Crystal record: Pb2HgSnS4 (R-3m)

This crystal was derived from Pb2CdSnSe4 (R-3m; itself made from Pb3CdSe4 by substitution) by replacing Se by S, then replacing Cd by Hg.

How was it computed?
Our DFT code relaxed the cell in HSE06, with our DFT code's soft PAW datasets, plane waves to 420 eV, Gaussian smearing of 0.1 eV. A copy was also relaxed with r2SCAN (our DFT code) and the machine-learned potential PET-OMAD-S.

Computing times, on virtual CPUs of a shared AMD EPYC server
Method | k-points | One run
HSE06 (our DFT code) | 10×10×10 | 65 s on 16 CPUs
HSE06 (VASP) | 4×4×4 | not given
r2SCAN (our DFT code) | 11×11×11 | 3.3 min on 1 CPU
TM (VASP) | 11×11×11 | not given
SCAN (VASP) | 11×11×11 | not given
DD-r2SCANH (our DFT code) | 6×6×6 | 51 s on 8 CPUs
G0W0@r2SCAN (VASP) | 3×3×3 | not given
evGW@r2SCAN (VASP) | 3×3×3 | not given
PET-OMAD-S | n/a | under 1 s on 1 CPU
One run is the wall time to compute the 8-atom cell from scratch, at fixed geometry with those k-points, plus any analysis of its bands, orbitals and charges, which differs between methods. One run of DD-r2SCANH (our DFT code) leaves out the run for its permittivity. Semilocal runs correct the energies, forces and stresses of HSE06 (VASP) for a coarse k-mesh, and a single run's time leaves them out.

A machine-learned potential finds that this structure, once disturbed, distorts and gains at least 37 meV per atom. Spin-orbit coupling is left out of the properties listed below, though the crystal holds Hg and Pb. The formation energy's elemental references include the S8 molecule.

Where are the atoms?
The crystal is trigonal (R-3m). Its primitive cell in fractional coordinates:
a, b, c = 4.125, 4.125, 13.529 Å; α, β, γ = 98.77°, 98.77°, 60°
S 0.8749 0.8749 0.6246
S 0.6297 0.6297 0.8892
S 0.3703 0.3703 0.1108
S 0.1251 0.1251 0.3754
Hg 0 0 0
Sn 0.5 0.5 0.5
Pb 0.7474 0.7474 0.2423
Pb 0.2526 0.2526 0.7577

What does the calculation predict?
Method | Band gap (eV) | Formation energy (eV/atom) | Volume per atom (Å³) | Harmonic-mean electron mass (m_e)
HSE06 | 0.73 | −0.370 | 24.53 | n/a
r2SCAN | 0.46 | −0.459 | 24.61 | 0.250
PET-OMAD-S | n/a | −0.403 | 23.66 | n/a

In HSE06 the gap is direct; the conduction edge is mainly Pb p, S s and Sn p. evGW@r2SCAN tends to overestimate gaps. The self-consistent evGW@r2SCAN in the program VASP gives a band gap of 0.64 eV. Local-orbital LDA in the program CP2K disagrees on the band gap, giving 0.13 eV. PBEsol in our DFT code disagrees on the band gap, giving 0.22 eV.

What is known of its stability?
At 0 K, PBEsol in our DFT code finds it unstable against strain.